Computed properties of BeHgS2 (Pmc21)

BeHgS2 was built from BeZnS2 (Pmc21) by replacing Zn by Hg.

Method
We optimised the atoms and lattice with plane-wave HSE06, keeping the symmetry. For comparison we relaxed it with r2SCAN, r2SCAN+SOC and the machine-learned potential PET-MAD-S 1.6.

Computing times, on virtual CPUs of a shared AMD EPYC server
Method | k-points | One run
HSE06 | 7×4×4 | 2.3 min on 2 CPUs
r2SCAN | 7×4×4 | 41 s on 1 CPU
r2SCAN+SOC | 7×4×4 | 90 s on 1 CPU
PET-MAD-S 1.6 | n/a | 1.5 s on 1 CPU
One run is the wall time to compute the 8-atom cell from scratch, at fixed geometry with those k-points, plus any analysis of its bands, orbitals and charges, which differs between methods.

The formation energy's elemental references include the S8 molecule.

Structure
The crystal is orthorhombic (Pmc21). Its primitive cell in POSCAR format:
BeHgS2
1.0
3.6891 0 0
0 6.6878 0
0 0 6.2571
Be S Hg
2 4 2
Direct
0.5 0.3465 0.5057
0.5 0.6535 0.0057
0 0.1955 0.5919
0 0.8045 0.0919
0.5 0.3801 0.1685
0.5 0.6199 0.6685
0 0.174 0.9951
0 0.826 0.4951

Be has 4 S at 2.09 to 2.17 Å; Hg has 4 S at 2.53 to 2.55 Å.

Properties
Band gap (eV): HSE06 gives 2.15, r2SCAN gives 1.52, r2SCAN+SOC gives 1.55
Formation energy (eV/atom): HSE06 gives −0.658, r2SCAN gives −0.677, r2SCAN+SOC gives −0.693, PET-MAD-S 1.6 gives −0.701
Volume per atom (Å³): HSE06 gives 19.30, r2SCAN gives 19.40, r2SCAN+SOC gives 19.29, PET-MAD-S 1.6 gives 19.39
Bulk modulus (GPa): PET-MAD-S 1.6 gives 74
Harmonic-mean electron mass (m_e): r2SCAN gives 0.210, r2SCAN+SOC gives 0.213
Harmonic-mean hole mass (m_e): r2SCAN gives 0.52, r2SCAN+SOC gives 0.52
Shear modulus (GPa): PET-MAD-S 1.6 gives 33
Debye temperature from elasticity (K): PET-MAD-S 1.6 gives 292

In HSE06 the gap is direct.

Stability
At 0 K, HSE06 finds no imaginary vibration at the zone centre.